Relaxed structures: TiBiFe2O6

Hydrostatic pressure was applied to TiBiFe2O6. The atoms and the lattice relaxed at each pressure.

TiBiFe2O6 (R3), at 1.5 GPa, spin-polarized, not the ground state, relaxed in PBEsol:
{"group": "R3", "cell": {"a": 5.281, "c": 14.102}, "sites": [["Bi", "3a", 0, 0, 0.4989], ["Fe", "3a", 0, 0, 0.2249], ["Fe", "3a", 0, 0, 0.7178], ["O", "9b", 0.0009, 0.3406, 0.2877], ["O", "9b", 0.0842, 0.7207, 0.7789], ["Ti", "3a", 0, 0, 0.0123]]}

TiBiFe2O6 (R3), at 3 GPa, spin-polarized, not the ground state, relaxed in PBEsol:
{"group": "R3", "cell": {"a": 5.271, "c": 14.025}, "sites": [["Bi", "3a", 0, 0, 0.4982], ["Fe", "3a", 0, 0, 0.225], ["Fe", "3a", 0, 0, 0.7176], ["O", "9b", 0.0019, 0.3413, 0.2877], ["O", "9b", 0.0853, 0.7219, 0.7793], ["Ti", "3a", 0, 0, 0.0122]]}

TiBiFe2O6 (R3), at 6 GPa, spin-polarized, not the ground state, relaxed in PBEsol:
{"group": "R3", "cell": {"a": 5.252, "c": 13.872}, "sites": [["Bi", "3a", 0, 0, 0.4966], ["Fe", "3a", 0, 0, 0.2252], ["Fe", "3a", 0, 0, 0.7171], ["O", "9b", 0.0038, 0.3427, 0.2876], ["O", "9b", 0.0874, 0.7243, 0.7801], ["Ti", "3a", 0, 0, 0.012]]}
